Computed properties of HfMoZrWO8 (P2)

This crystal was derived from HfTiO4 (I-4m2; itself made from TiO2 by substitution) by replacing 50% of the Ti by Zr in an ordered pattern, then replacing 50% of the Hf by Mo in an ordered pattern, then replacing Ti by W.

Method
Structure relaxed by PBEsol in the program VASP. Also run on that structure: r2SCAN (VASP) and the hybrid HSE06 (VASP). Relaxed separately: the machine-learned potential CHGNet 0.3.0.

Computing times, on virtual CPUs of a shared server
Method | k-points | One run
PBEsol (VASP) | 5×6×6 | 8.7 min on 16 CPUs
r2SCAN (VASP) | 5×6×6 | 5.2 min on 12 CPUs
HSE06 (VASP) | 3×3×3 | 22 min on 16 CPUs
CHGNet 0.3.0 | n/a | under 1 s on 1 CPU
One run is the wall time to compute the 12-atom cell from scratch, at fixed geometry with those k-points, plus any analysis of its bands, orbitals and charges, which differs between methods.

PBEsol often misses the gap of magnetic compounds like this one. The density of states is a broadened average over interpolated bands, and can be 20% or more from the value at the Fermi level itself. The spins were started parallel, and another order may lie lower.

Structure
The crystal is monoclinic (P2). Its primitive cell in POSCAR format:
HfMoZrWO8
1.0
0 0 -5.6565
5.6587 0.034 0
2.7983 -4.9736 0
O Zr W Mo Hf
8 1 1 1 1
Direct
0.7362 0.7813 0.9218
0.2532 0.2951 0.9242
0.008 0.7895 0.4221
0.5074 0.3047 0.3986
0.7362 0.2187 0.0782
0.2532 0.7049 0.0758
0.5074 0.6953 0.6014
0.008 0.2105 0.5779
0.9902 0 0
0.4965 0.5 0
0.7541 0 0.5
0.2495 0.5 0.5

Properties
Property | Method and value
Formation energy (eV/atom) | PBEsol gives −2.589
Spin moment per atom (μB) | PBEsol gives 0.28, r2SCAN gives 0.17, HSE06 gives 0.17
Volume per atom (Å³) | PBEsol gives 13.31, CHGNet 0.3.0 gives 14.20
Density of states within 0.4 eV of E_F (states/eV per atom) | PBEsol gives 0.34, r2SCAN gives 0.21

It has no band gap in PBEsol.

Stability
At 0 K, CHGNet 0.3.0 finds it unstable, with imaginary vibration at the zone centre (down to 152i cm⁻¹).